Relaxed structures: K2CdSn

In K2CdSn, one Sn atom in 8 was replaced by Ge, As or Bi. All runs used one cell of 32 atoms, in which the atoms and the lattice relaxed.

K2CdSn (Cmcm), relaxed in PBEsol:
{"group": "Cmcm", "cell": {"a": 10.767, "b": 8.549, "c": 6.356}, "sites": [["Cd", "4a", 0, 0, 0], ["K", "8g", 0.1728, 0.357, 0.25], ["Sn", "4c", 0, 0.2643, 0.75]]}

K2CdSn (Cmcm), relaxed in r2SCAN+D3(BJ):
{"group": "Cmcm", "cell": {"a": 10.764, "b": 8.563, "c": 6.372}, "sites": [["Cd", "4a", 0, 0, 0], ["K", "8g", 0.172, 0.3584, 0.25], ["Sn", "4c", 0, 0.2638, 0.75]]}

K2CdSn (Cmcm), relaxed in HSE06:
{"group": "Cmcm", "cell": {"a": 11.006, "b": 8.618, "c": 6.525}, "sites": [["Cd", "4a", 0, 0, 0], ["K", "8g", 0.1726, 0.3577, 0.25], ["Sn", "4c", 0, 0.2623, 0.75]]}

K2CdSn (Cmcm), relaxed in r2SCAN0:
{"group": "Cmcm", "cell": {"a": 10.94, "b": 8.567, "c": 6.474}, "sites": [["Cd", "4a", 0, 0, 0], ["K", "8g", 0.1714, 0.3582, 0.25], ["Sn", "4c", 0, 0.2611, 0.75]]}

Ge substituting for Sn in K2CdSn (Cmcm), 1 in 8, relaxed in r2SCAN:
{"group": "Amm2", "cell": {"a": 10.849, "b": 12.849, "c": 17.16}, "sites": [["Cd", "4d", 0, 0.1245, 0.8755], ["Cd", "4d", 0, 0.1253, 0.3752], ["Cd", "4e", 0.5, 0.1215, 0.1207], ["Cd", "4e", 0.5, 0.1249, 0.6241], ["Ge", "2b", 0.5, 0, 0.9983], ["K", "4c", 0.1723, 0, 0.5537], ["K", "4c", 0.1757, 0, 0.0543], ["K", "4c", 0.3283, 0, 0.3038], ["K", "4c", 0.3302, 0, 0.8066], ["K", "8f", 0.1716, 0.2497, 0.6965], ["K", "8f", 0.3299, 0.2474, 0.9467], ["Sn", "2a", 0, 0, 0.244], ["Sn", "2a", 0, 0, 0.744], ["Sn", "2b", 0.5, 0, 0.4927], ["Sn", "4d", 0, 0.2493, 0.0067], ["Sn", "4e", 0.5, 0.2474, 0.2535]]}

Ge substituting for Sn in K2CdSn (Cmcm), 1 in 8, relaxed in PBEsol:
{"group": "Amm2", "cell": {"a": 10.725, "b": 12.675, "c": 16.995}, "sites": [["Cd", "4d", 0, 0.1246, 0.8754], ["Cd", "4d", 0, 0.1253, 0.3751], ["Cd", "4e", 0.5, 0.122, 0.1209], ["Cd", "4e", 0.5, 0.1249, 0.6243], ["Ge", "2b", 0.5, 0, 0.9973], ["K", "4c", 0.1733, 0, 0.5533], ["K", "4c", 0.1765, 0, 0.0536], ["K", "4c", 0.327, 0, 0.3034], ["K", "4c", 0.329, 0, 0.8064], ["K", "8f", 0.1727, 0.2496, 0.6968], ["K", "8f", 0.3288, 0.2476, 0.947], ["Sn", "2a", 0, 0, 0.2423], ["Sn", "2a", 0, 0, 0.7425], ["Sn", "2b", 0.5, 0, 0.4914], ["Sn", "4d", 0, 0.2495, 0.008], ["Sn", "4e", 0.5, 0.2474, 0.2552]]}

Ge substituting for Sn in K2CdSn (Cmcm), 1 in 8, relaxed in HSE06:
{"group": "Amm2", "cell": {"a": 10.96, "b": 13.011, "c": 17.14}, "sites": [["Cd", "4d", 0, 0.1246, 0.8756], ["Cd", "4d", 0, 0.1253, 0.3753], ["Cd", "4e", 0.5, 0.1216, 0.1208], ["Cd", "4e", 0.5, 0.125, 0.6241], ["Ge", "2b", 0.5, 0, 0.9983], ["K", "4c", 0.1731, 0, 0.5538], ["K", "4c", 0.1762, 0, 0.0547], ["K", "4c", 0.3275, 0, 0.3035], ["K", "4c", 0.3295, 0, 0.8062], ["K", "8f", 0.1726, 0.2496, 0.6965], ["K", "8f", 0.3288, 0.2479, 0.9465], ["Sn", "2a", 0, 0, 0.2436], ["Sn", "2a", 0, 0, 0.7437], ["Sn", "2b", 0.5, 0, 0.4923], ["Sn", "4d", 0, 0.2494, 0.0072], ["Sn", "4e", 0.5, 0.2475, 0.2539]]}

Ge substituting for Sn in K2CdSn (Cmcm), 1 in 8, relaxed in r2SCAN0:
{"group": "Amm2", "cell": {"a": 10.895, "b": 12.906, "c": 17.034}, "sites": [["Cd", "4d", 0, 0.1246, 0.8756], ["Cd", "4d", 0, 0.1253, 0.3753], ["Cd", "4e", 0.5, 0.1214, 0.1207], ["Cd", "4e", 0.5, 0.1249, 0.624], ["Ge", "2b", 0.5, 0, 0.9987], ["K", "4c", 0.172, 0, 0.554], ["K", "4c", 0.1751, 0, 0.0548], ["K", "4c", 0.3287, 0, 0.3037], ["K", "4c", 0.3308, 0, 0.8068], ["K", "8f", 0.1713, 0.2496, 0.6963], ["K", "8f", 0.3302, 0.2477, 0.9464], ["Sn", "2a", 0, 0, 0.2442], ["Sn", "2a", 0, 0, 0.7442], ["Sn", "2b", 0.5, 0, 0.4927], ["Sn", "4d", 0, 0.2494, 0.0066], ["Sn", "4e", 0.5, 0.2475, 0.2532]]}

As substituting for Sn in K2CdSn (Cmcm), 1 in 8, spin-polarized, relaxed in r2SCAN:
{"group": "Amm2", "cell": {"a": 10.786, "b": 12.676, "c": 17.27}, "sites": [["As", "2b", 0.5, 0, 0.9982], ["Cd", "4d", 0, 0.1238, 0.8755], ["Cd", "4d", 0, 0.126, 0.3758], ["Cd", "4e", 0.5, 0.1216, 0.1231], ["Cd", "4e", 0.5, 0.1243, 0.6223], ["K", "4c", 0.1718, 0, 0.5536], ["K", "4c", 0.1767, 0, 0.0548], ["K", "4c", 0.3271, 0, 0.3057], ["K", "4c", 0.3286, 0, 0.8035], ["K", "8f", 0.1692, 0.2495, 0.6968], ["K", "8f", 0.3294, 0.2479, 0.9468], ["Sn", "2a", 0, 0, 0.2443], ["Sn", "2a", 0, 0, 0.7432], ["Sn", "2b", 0.5, 0, 0.4903], ["Sn", "4d", 0, 0.2475, 0.0075], ["Sn", "4e", 0.5, 0.2473, 0.2529]]}

As substituting for Sn in K2CdSn (Cmcm), 1 in 8, spin-polarized, relaxed in PBEsol:
{"group": "Amm2", "cell": {"a": 10.674, "b": 12.522, "c": 17.086}, "sites": [["As", "2b", 0.5, 0, 0.9978], ["Cd", "4d", 0, 0.1238, 0.8754], ["Cd", "4d", 0, 0.126, 0.3757], ["Cd", "4e", 0.5, 0.1223, 0.1231], ["Cd", "4e", 0.5, 0.1246, 0.6225], ["K", "4c", 0.1729, 0, 0.5532], ["K", "4c", 0.1773, 0, 0.0542], ["K", "4c", 0.3259, 0, 0.3053], ["K", "4c", 0.3274, 0, 0.803], ["K", "8f", 0.1706, 0.2495, 0.6972], ["K", "8f", 0.3282, 0.2479, 0.9471], ["Sn", "2a", 0, 0, 0.2429], ["Sn", "2a", 0, 0, 0.7416], ["Sn", "2b", 0.5, 0, 0.4892], ["Sn", "4d", 0, 0.2475, 0.0088], ["Sn", "4e", 0.5, 0.2473, 0.2546]]}

Bi substituting for Sn in K2CdSn (Cmcm), 1 in 8, spin-polarized, relaxed in r2SCAN:
{"group": "Amm2", "cell": {"a": 10.862, "b": 12.748, "c": 17.39}, "sites": [["Bi", "2b", 0.5, 0, 0.9898], ["Cd", "4d", 0, 0.1244, 0.8751], ["Cd", "4d", 0, 0.1255, 0.3757], ["Cd", "4e", 0.5, 0.1232, 0.1293], ["Cd", "4e", 0.5, 0.1248, 0.6233], ["K", "4c", 0.1708, 0, 0.0543], ["K", "4c", 0.171, 0, 0.5543], ["K", "4c", 0.3255, 0, 0.7995], ["K", "4c", 0.3276, 0, 0.3054], ["K", "8f", 0.1695, 0.2499, 0.1966], ["K", "8f", 0.3267, 0.2469, 0.4461], ["Sn", "2a", 0, 0, 0.245], ["Sn", "2a", 0, 0, 0.7438], ["Sn", "2b", 0.5, 0, 0.4925], ["Sn", "4d", 0, 0.2485, 0.0065], ["Sn", "4e", 0.5, 0.2489, 0.7557]]}

Bi substituting for Sn in K2CdSn (Cmcm), 1 in 8, spin-polarized, relaxed in PBEsol:
{"group": "Amm2", "cell": {"a": 10.748, "b": 12.583, "c": 17.207}, "sites": [["Bi", "2b", 0.5, 0, 0.9887], ["Cd", "4d", 0, 0.1244, 0.875], ["Cd", "4d", 0, 0.1255, 0.3756], ["Cd", "4e", 0.5, 0.1232, 0.1291], ["Cd", "4e", 0.5, 0.1251, 0.6235], ["K", "4c", 0.1715, 0, 0.0538], ["K", "4c", 0.1721, 0, 0.554], ["K", "4c", 0.3244, 0, 0.7991], ["K", "4c", 0.3265, 0, 0.3051], ["K", "8f", 0.1707, 0.2497, 0.197], ["K", "8f", 0.3255, 0.247, 0.4465], ["Sn", "2a", 0, 0, 0.2436], ["Sn", "2a", 0, 0, 0.7422], ["Sn", "2b", 0.5, 0, 0.4913], ["Sn", "4d", 0, 0.2485, 0.0078], ["Sn", "4e", 0.5, 0.2491, 0.7572]]}

Bi substituting for Sn in K2CdSn (Cmcm), 1 in 8, spin-polarized, relaxed in r2SCAN+D3(BJ):
{"group": "Amm2", "cell": {"a": 10.731, "b": 12.613, "c": 17.243}, "sites": [["Bi", "2b", 0.5, 0, 0.9884], ["Cd", "4d", 0, 0.1244, 0.8751], ["Cd", "4d", 0, 0.1256, 0.3756], ["Cd", "4e", 0.5, 0.1231, 0.1291], ["Cd", "4e", 0.5, 0.125, 0.6234], ["K", "4c", 0.1714, 0, 0.5545], ["K", "4c", 0.1715, 0, 0.0549], ["K", "4c", 0.3255, 0, 0.8002], ["K", "4c", 0.3273, 0, 0.3058], ["K", "8f", 0.17, 0.25, 0.6962], ["K", "8f", 0.3266, 0.2471, 0.4456], ["Sn", "2a", 0, 0, 0.2438], ["Sn", "2a", 0, 0, 0.7426], ["Sn", "2b", 0.5, 0, 0.4915], ["Sn", "4d", 0, 0.2484, 0.0076], ["Sn", "4e", 0.5, 0.2491, 0.7569]]}
